Relaxed structures: MgV2O5

Shear strain was applied to MgV2O5 between [001] and [100]. The strain is the decrease of the right angle between them, in hundredths of a radian. Only the atoms relaxed in the strained cells.

MgV2O5 (Cmcm), +1.12% shear strain between [001] and [100], spin-polarized, relaxed in r2SCAN (VASP):
{"group": "C2/c", "cell": {"a": 3.669, "b": 10.008, "c": 10.993, "beta": 90.64}, "sites": [["Mg", "4e", 0, 0.1106, 0.75], ["O", "4e", 0, 0.3028, 0.25], ["O", "8f", 0.0008, 0.2367, 0.5775], ["O", "8f", 0.003, 0.0398, 0.1271], ["V", "8f", 0.0013, 0.1997, 0.0976]]}

MgV2O5 (Cmcm), +1.12% shear strain between [001] and [100], spin-polarized, relaxed in PBEsol (VASP):
{"group": "C2/c", "cell": {"a": 3.658, "b": 10.022, "c": 10.964, "beta": 90.64}, "sites": [["Mg", "4e", 0, 0.1092, 0.75], ["O", "4e", 0, 0.3035, 0.25], ["O", "8f", 0.0006, 0.2371, 0.5769], ["O", "8f", 0.0024, 0.0411, 0.1267], ["V", "8f", 0.0012, 0.2007, 0.0977]]}

MgV2O5 (Cmcm), +2.25% shear strain between [001] and [100], spin-polarized, relaxed in r2SCAN (VASP):
{"group": "C2/c", "cell": {"a": 3.669, "b": 10.008, "c": 10.994, "beta": 91.29}, "sites": [["Mg", "4e", 0, 0.1105, 0.75], ["O", "4e", 0, 0.3029, 0.25], ["O", "8f", 0.0015, 0.2367, 0.5775], ["O", "8f", 0.0055, 0.0399, 0.1271], ["V", "8f", 0.0025, 0.1998, 0.0976]]}

MgV2O5 (Cmcm), +2.25% shear strain between [001] and [100], spin-polarized, relaxed in PBEsol (VASP):
{"group": "C2/c", "cell": {"a": 3.658, "b": 10.022, "c": 10.964, "beta": 91.29}, "sites": [["Mg", "4e", 0, 0.1092, 0.75], ["O", "4e", 0, 0.3035, 0.25], ["O", "8f", 0.0013, 0.2371, 0.5769], ["O", "8f", 0.0051, 0.0411, 0.1267], ["V", "8f", 0.0023, 0.2008, 0.0977]]}

MgV2O5 (Cmcm), +3.38% shear strain between [001] and [100], spin-polarized, relaxed in r2SCAN (VASP):
{"group": "C2/c", "cell": {"a": 3.669, "b": 10.008, "c": 10.995, "beta": 91.94}, "sites": [["Mg", "4e", 0, 0.1103, 0.75], ["O", "4e", 0, 0.303, 0.25], ["O", "8f", 0.0023, 0.2367, 0.5775], ["O", "8f", 0.0081, 0.0399, 0.1272], ["V", "8f", 0.0037, 0.1998, 0.0977]]}

MgV2O5 (Cmcm), +3.38% shear strain between [001] and [100], spin-polarized, relaxed in PBEsol (VASP):
{"group": "C2/c", "cell": {"a": 3.659, "b": 10.022, "c": 10.965, "beta": 91.94}, "sites": [["Mg", "4e", 0, 0.109, 0.75], ["O", "4e", 0, 0.3036, 0.25], ["O", "8f", 0.0019, 0.2371, 0.5769], ["O", "8f", 0.0077, 0.0412, 0.1267], ["V", "8f", 0.0035, 0.2008, 0.0978]]}
